Crystal record: Na2Li2B2O5 (P1)

Na2Li2B2O5 was built from Na4B2O5 (C2/c) by replacing 50% of the Na by Li in an ordered pattern.

We optimised the atoms and lattice with plane-wave PBE in VASP. We then ran the hybrid PBE0@PBE (GPAW) on the result. For comparison we relaxed it with the machine-learned potential MACE-MPA-0.

Computing times, on virtual CPUs of a shared server
Method | k-points | One run
PBE (VASP) | 3×3×3 | not given
r2SCAN (GPAW) | 3×3×3 | 12 min on 6 CPUs
PBE0@PBE (GPAW) | 2×2×2 | 2.2 min on 4 CPUs
MACE-MPA-0 | n/a | under 1 s on 1 CPU
One run is the wall time to compute the 22-atom cell from scratch, at fixed geometry with those k-points, plus any analysis of its bands, orbitals and charges, which differs between methods.

Method | Band gap (eV) | Formation energy (eV/atom) | Volume per atom (Å³) | Bulk modulus (GPa)
PBE | 4.07 | −2.184 | 10.54 | n/a
PBE0@PBE | 6.54 | n/a | n/a | n/a
MACE-MPA-0 | n/a | −2.295 | 10.69 | 56

In PBE the gap is indirect; the valence edge is mainly O p; the conduction edge is mainly O s and Na s.

At 0 K, MACE-MPA-0 finds no imaginary vibration at the zone centre. Its PBE energy of mixing from Na4B2O5 and Li4B2O5 in the C2/c structure is +12 meV/atom.

The crystal is triclinic (P1). Its primitive cell in POSCAR format:
Na2Li2B2O5
1.0
1.6826 -3.6772 4.5601
1.8397 3.9472 4.7194
-6.5127 -0.1253 0.1274
B O Li Na
4 10 4 4
Direct
0.7565 0.0667 0.3386
0.9545 0.2457 0.156
0.2254 0.9544 0.6587
0.0726 0.7321 0.8439
0.0498 0.9046 0.7383
0.9408 0.0621 0.2323
0.2853 0.6533 0.96
0.3363 0.7902 0.5124
0.6644 0.8795 0.2722
0.1703 0.2938 0.1974
0.2613 0.1674 0.7303
0.8747 0.6556 0.8201
0.7001 0.2456 0.502
0.7532 0.3584 0.0509
0.3287 0.9585 0.2643
0.9286 0.331 0.7663
0.6185 0.6572 0.9945
0.3589 0.3448 0.0104
0.0441 0.674 0.2161
0.66 0.0222 0.7345
0.3361 0.4149 0.5646
0.6798 0.5879 0.4361